Relaxed structures: ZnSnO3

In ZnSnO3, a fraction x of the Sn atoms was replaced by Si. Every composition used one cell of 10 atoms with 2 of these sites, and the atoms and the lattice relaxed.

ZnSnO3 (R3c), relaxed in LDA (GPAW):
{"group": "R3c", "cell": {"a": 5.21, "c": 13.823}, "sites": [["O", "18b", 0.0082, 0.3072, 0.0959], ["Sn", "6a", 0, 0, 0.4977], ["Zn", "6a", 0, 0, 0.216]]}

Zn2SnSiO6 (R3), relaxed in PBEsol (VASP):
{"group": "R3", "cell": {"a": 5.076, "c": 13.271}, "sites": [["O", "9b", 0.0154, 0.6299, 0.7357], ["O", "9b", 0.0614, 0.3737, 0.579], ["Si", "3a", 0, 0, 0.9979], ["Sn", "3a", 0, 0, 0.5016], ["Zn", "3a", 0, 0, 0.2794], ["Zn", "3a", 0, 0, 0.7741]]}

Zn2SnSiO6 (R3), relaxed in LDA (GPAW):
{"group": "R3", "cell": {"a": 5.013, "c": 13.133}, "sites": [["O", "9b", 0.0137, 0.6315, 0.7361], ["O", "9b", 0.0586, 0.3727, 0.5788], ["Si", "3a", 0, 0, 0.998], ["Sn", "3a", 0, 0, 0.5017], ["Zn", "3a", 0, 0, 0.279], ["Zn", "3a", 0, 0, 0.7739]]}
